Relaxed structures: Co3Pt

Films of Co3Pt with (100) faces were cut to different thicknesses. Each has the bulk's composition, and bare surfaces. The in-plane lattice was held at the bulk's, and all atoms relaxed.

The (100) surface of Co3Pt (I4/mmm), 3.6 Å film, spin-polarized, relaxed in PBEsol:
16
Lattice="14.4319 0.0002 0 0 3.6071 0 0 0 14.804" pbc="T T F"
Pt 1.892 1.804 6.24
Pt 12.54 1.804 6.24
Co 0 0 6.362
Co 3.734 0 6.659
Co 10.698 0 6.66
Co 7.216 0 6.919
Co 5.483 1.804 6.859
Co 8.949 1.804 6.859
Co 1.733 0 7.945
Co 12.699 0 7.945
Co 0 1.804 7.885
Co 3.482 1.804 8.145
Co 10.949 1.804 8.145
Co 7.216 1.804 8.442
Pt 5.324 0 8.565
Pt 9.108 0 8.564

The (100) surface of Co3Pt (I4/mmm), 5.4 Å film, spin-polarized, relaxed in PBEsol:
24
Lattice="14.4319 0.0002 0 0 3.6071 0 0 0 16.6076" pbc="T T F"
Co 7.216 0 6.504
Pt 1.831 1.804 6.513
Co 5.424 1.804 6.539
Co 9.009 1.804 6.54
Pt 12.6 1.804 6.513
Co 3.664 0 6.567
Co 10.767 0 6.568
Co 0 0 6.68
Co 1.851 0 8.304
Pt 5.448 0 8.303
Pt 8.984 0 8.304
Co 12.581 0 8.304
Co 0 1.804 8.304
Co 3.638 1.804 8.303
Co 7.216 1.804 8.304
Co 10.794 1.804 8.304
Co 0 0 9.928
Co 3.665 0 10.04
Co 10.768 0 10.04
Co 7.215 0 10.104
Pt 1.832 1.804 10.095
Co 5.423 1.804 10.068
Co 9.008 1.804 10.068
Pt 12.601 1.804 10.095

The (100) surface of Co3Pt (I4/mmm), 7.2 Å film, spin-polarized, relaxed in PBEsol:
32
Lattice="14.4319 0.0002 0 0 3.6071 0 0 0 18.4111" pbc="T T F"
Pt 1.86 1.804 6.431
Pt 12.572 1.804 6.431
Co 0 0 6.6
Co 3.708 0 6.602
Co 7.216 0 6.629
Co 10.724 0 6.602
Co 5.465 1.804 6.635
Co 8.967 1.804 6.635
Co 1.837 0 8.181
Co 12.594 0 8.181
Co 0 1.804 8.159
Co 3.621 1.804 8.233
Co 10.811 1.804 8.234
Co 7.216 1.804 8.325
Pt 5.431 0 8.403
Pt 9.001 0 8.403
Pt 1.785 1.804 10.008
Pt 12.647 1.804 10.008
Co 0 0 10.086
Co 3.595 0 10.178
Co 10.837 0 10.178
Co 5.379 1.804 10.231
Co 9.053 1.804 10.231
Co 7.216 0 10.252
Co 1.751 0 11.776
Co 12.681 0 11.776
Co 0 1.804 11.783
Co 3.508 1.804 11.809
Co 7.216 1.804 11.811
Co 10.924 1.804 11.809
Pt 5.356 0 11.98
Pt 9.076 0 11.98

The (100) surface of Co3Pt (I4/mmm), 9.0 Å film, spin-polarized, relaxed in PBEsol:
40
Lattice="14.4319 0.0002 0 0 3.6071 0 0 0 20.2147" pbc="T T F"
Co 7.216 0 6.542
Pt 1.816 1.804 6.492
Pt 12.616 1.804 6.492
Co 3.641 0 6.589
Co 10.791 0 6.589
Co 5.409 1.804 6.561
Co 9.022 1.804 6.561
Co 0 0 6.679
Co 7.216 1.804 8.242
Co 1.823 0 8.271
Pt 5.423 0 8.318
Pt 9.009 0 8.318
Co 12.609 0 8.271
Co 0 1.804 8.283
Co 3.609 1.804 8.27
Co 10.823 1.804 8.27
Co 0 0 10.107
Co 3.615 0 10.107
Co 7.216 0 10.107
Co 10.817 0 10.107
Pt 1.808 1.804 10.107
Co 5.403 1.804 10.107
Co 9.029 1.804 10.107
Pt 12.624 1.804 10.107
Co 1.823 0 11.944
Pt 5.423 0 11.897
Pt 9.009 0 11.897
Co 12.609 0 11.944
Co 0 1.804 11.931
Co 3.609 1.804 11.945
Co 10.823 1.804 11.945
Co 7.216 1.804 11.973
Co 0 0 13.535
Co 3.641 0 13.625
Co 10.791 0 13.625
Co 7.216 0 13.673
Pt 1.816 1.804 13.723
Co 5.409 1.804 13.654
Co 9.022 1.804 13.654
Pt 12.616 1.804 13.723
